Relaxed structures: TiNbCN

In TiNbCN, every Nb atom was replaced by Ru, Ta or W. Each began in the structure of TiNbCN, and the atoms and the lattice relaxed within its symmetry.

TiNbCN (Cm), relaxed in PBEsol (VASP):
{"group": "Cm", "cell": {"a": 13.386, "b": 3.061, "c": 6.141, "beta": 103.4}, "sites": [["C", "2a", 0.0019, 0.5, 0.7443], ["C", "2a", 0.3307, 0.5, 0.9213], ["C", "2a", 0.4983, 0, 0.2563], ["N", "2a", 0.1647, 0, 0.5881], ["N", "2a", 0.17, 0, 0.0796], ["N", "2a", 0.3341, 0.5, 0.4112], ["Nb", "2a", 0.1631, 0.5, 0.3309], ["Nb", "2a", 0.3358, 0, 0.6733], ["Nb", "2a", 0.4995, 0.5, 0.9994], ["Ti", "2a", 0.1659, 0.5, 0.8334], ["Ti", "2a", 0.3368, 0, 0.1624], ["Ti", "2a", 0.4993, 0.5, 0.4997]]}

TiNbCN (Cm), relaxed in SCAN (VASP):
{"group": "Cm", "cell": {"a": 13.532, "b": 3.086, "c": 6.206, "beta": 103.56}, "sites": [["C", "2a", 0.0025, 0.5, 0.7419], ["C", "2a", 0.17, 0, 0.0773], ["C", "2a", 0.4975, 0, 0.257], ["N", "2a", 0.1657, 0, 0.5905], ["N", "2a", 0.329, 0.5, 0.9234], ["N", "2a", 0.3358, 0.5, 0.4102], ["Nb", "2a", 0.0006, 0, 0.0005], ["Nb", "2a", 0.1628, 0.5, 0.3238], ["Nb", "2a", 0.3388, 0, 0.6715], ["Ti", "2a", 0.0006, 0, 0.5001], ["Ti", "2a", 0.1625, 0.5, 0.8372], ["Ti", "2a", 0.3343, 0, 0.1665]]}

TiWCN (Cm), unstable to distortion according to a learned potential, relaxed in SCAN (VASP):
{"group": "Cm", "cell": {"a": 13.386, "b": 3.017, "c": 6.096, "beta": 102.66}, "sites": [["C", "2a", 0.0021, 0.5, 0.7549], ["C", "2a", 0.1712, 0, 0.0758], ["C", "2a", 0.4953, 0, 0.256], ["N", "2a", 0.1687, 0, 0.58], ["N", "2a", 0.3271, 0.5, 0.4139], ["N", "2a", 0.3345, 0.5, 0.9136], ["Ti", "2a", 0.1614, 0.5, 0.8322], ["Ti", "2a", 0.3327, 0, 0.1811], ["Ti", "2a", 0.4959, 0.5, 0.5029], ["W", "2a", 0.0088, 0, 0.0168], ["W", "2a", 0.1562, 0.5, 0.3079], ["W", "2a", 0.346, 0, 0.665]]}

TiWCN (Cm), held on the lattice of TiNbCN, relaxed in PBEsol (VASP):
{"group": "Cm", "cell": {"a": 13.386, "b": 3.061, "c": 6.142, "beta": 103.4}, "sites": [["C", "2a", 0.0019, 0.5, 0.7503], ["C", "2a", 0.1693, 0, 0.0789], ["C", "2a", 0.4974, 0, 0.2533], ["N", "2a", 0.169, 0, 0.5816], ["N", "2a", 0.3312, 0.5, 0.4137], ["N", "2a", 0.333, 0.5, 0.91], ["Ti", "2a", 0.1609, 0.5, 0.8395], ["Ti", "2a", 0.3334, 0, 0.1856], ["Ti", "2a", 0.4977, 0.5, 0.5016], ["W", "2a", 0.0042, 0, 0.0069], ["W", "2a", 0.1591, 0.5, 0.3138], ["W", "2a", 0.3429, 0, 0.6647]]}
